Relaxed structures: HfTiSe2Te2

In HfTiSe2Te2, one Ti atom in 4 was replaced by Ga, Nb or Sn. All runs used one cell of 24 atoms, in which the atoms and the lattice relaxed.

HfTiSe2Te2 (P3m1), relaxed in PBE+D3(BJ) (VASP):
{"group": "P3m1", "cell": {"a": 3.681, "c": 12.595}, "sites": [["Hf", "1a", 0, 0, 0.4921], ["Se", "1b", "1/3", "2/3", 0.3679], ["Se", "1b", "1/3", "2/3", 0.8765], ["Te", "1c", "2/3", "1/3", 0.1309], ["Te", "1c", "2/3", "1/3", 0.6453], ["Ti", "1a", 0, 0, 0.9874]]}

Ga substituting for Ti in HfTiSe2Te2 (P3m1), 1 in 4, relaxed in r2SCAN+D3(BJ) (VASP):
{"group": "P3m1", "cell": {"a": 7.55, "c": 12.918}, "sites": [["Ga", "1a", 0, 0, 0.9956], ["Hf", "1a", 0, 0, 0.5077], ["Hf", "3d", 0.0003, 0.5001, 0.5068], ["Se", "1c", "2/3", "1/3", 0.122], ["Se", "1c", "2/3", "1/3", 0.6215], ["Se", "3d", 0.1643, 0.3286, 0.1159], ["Se", "3d", 0.1669, 0.3337, 0.623], ["Te", "1b", "1/3", "2/3", 0.362], ["Te", "1b", "1/3", "2/3", 0.8793], ["Te", "3d", 0.3327, 0.1663, 0.3627], ["Te", "3d", 0.3561, 0.178, 0.8757], ["Ti", "3d", 0.0041, 0.5021, 0.0198]]}

Ga substituting for Ti in HfTiSe2Te2 (P3m1), 1 in 4, relaxed in PBE+D3(BJ) (VASP):
{"group": "P3m1", "cell": {"a": 7.434, "c": 12.641}, "sites": [["Ga", "1a", 0, 0, 0.9975], ["Hf", "1a", 0, 0, 0.508], ["Hf", "3d", 0.0005, 0.5003, 0.5069], ["Se", "1c", "2/3", "1/3", 0.1264], ["Se", "1c", "2/3", "1/3", 0.6275], ["Se", "3d", 0.1652, 0.3304, 0.1216], ["Se", "3d", 0.1669, 0.3338, 0.6298], ["Te", "1b", "1/3", "2/3", 0.3548], ["Te", "1b", "1/3", "2/3", 0.8732], ["Te", "3d", 0.3327, 0.1664, 0.3559], ["Te", "3d", 0.3577, 0.1788, 0.8706], ["Ti", "3d", 0.0047, 0.5023, 0.0194]]}

Nb substituting for Ti in HfTiSe2Te2 (P3m1), 1 in 4, relaxed in r2SCAN+D3(BJ) (VASP):
{"group": "P3m1", "cell": {"a": 7.488, "c": 12.923}, "sites": [["Hf", "1a", 0, 0, 0.5077], ["Hf", "3d", 0.5, 0, 0.5076], ["Nb", "1a", 0, 0, 0.0112], ["Se", "1c", "2/3", "1/3", 0.118], ["Se", "1c", "2/3", "1/3", 0.6245], ["Se", "3d", 0.1667, 0.3334, 0.6247], ["Se", "3d", 0.1685, 0.337, 0.1208], ["Te", "1b", "1/3", "2/3", 0.3628], ["Te", "1b", "1/3", "2/3", 0.8745], ["Te", "3d", 0.3333, 0.1667, 0.3626], ["Te", "3d", 0.3368, 0.1684, 0.8727], ["Ti", "3d", 0.5001, 0.0003, 0.012]]}

Nb substituting for Ti in HfTiSe2Te2 (P3m1), 1 in 4, relaxed in PBE+D3(BJ) (VASP):
{"group": "P3m1", "cell": {"a": 7.333, "c": 12.65}, "sites": [["Hf", "1a", 0, 0, 0.5082], ["Hf", "3d", 0, 0.5, 0.508], ["Nb", "1a", 0, 0, 0.0103], ["Se", "1c", "2/3", "1/3", 0.1237], ["Se", "1c", "2/3", "1/3", 0.632], ["Se", "3d", 0.1667, 0.3334, 0.6325], ["Se", "3d", 0.1686, 0.3372, 0.1265], ["Te", "1b", "1/3", "2/3", 0.3552], ["Te", "1b", "1/3", "2/3", 0.8688], ["Te", "3d", 0.3333, 0.1666, 0.355], ["Te", "3d", 0.3376, 0.1688, 0.8668], ["Ti", "3d", 0.5001, 0.0001, 0.0118]]}

Sn substituting for Ti in HfTiSe2Te2 (P3m1), 1 in 4, relaxed in r2SCAN+D3(BJ) (VASP):
{"group": "P3m1", "cell": {"a": 7.633, "c": 12.907}, "sites": [["Hf", "1a", 0, 0, 0.5077], ["Hf", "3d", 0.0003, 0.5002, 0.507], ["Se", "1c", "2/3", "1/3", 0.12], ["Se", "1c", "2/3", "1/3", 0.6203], ["Se", "3d", 0.1668, 0.3337, 0.6218], ["Se", "3d", 0.1706, 0.3411, 0.1194], ["Sn", "1a", 0, 0, 0.9968], ["Te", "1b", "1/3", "2/3", 0.3638], ["Te", "1b", "1/3", "2/3", 0.8794], ["Te", "3d", 0.333, 0.1665, 0.3641], ["Te", "3d", 0.3614, 0.1807, 0.8738], ["Ti", "3d", 0.0035, 0.5018, 0.0179]]}

Sn substituting for Ti in HfTiSe2Te2 (P3m1), 1 in 4, relaxed in PBE+D3(BJ) (VASP):
{"group": "P3m1", "cell": {"a": 7.531, "c": 12.596}, "sites": [["Hf", "1a", 0, 0, 0.5077], ["Hf", "3d", 0.0006, 0.5003, 0.5067], ["Se", "1c", "2/3", "1/3", 0.1246], ["Se", "1c", "2/3", "1/3", 0.626], ["Se", "3d", 0.1669, 0.3337, 0.6282], ["Se", "3d", 0.1721, 0.3443, 0.1257], ["Sn", "1a", 0, 0, 0.9993], ["Te", "1b", "1/3", "2/3", 0.3569], ["Te", "1b", "1/3", "2/3", 0.8732], ["Te", "3d", 0.3331, 0.1666, 0.3574], ["Te", "3d", 0.3633, 0.1816, 0.8683], ["Ti", "3d", 0.0042, 0.5021, 0.0178]]}
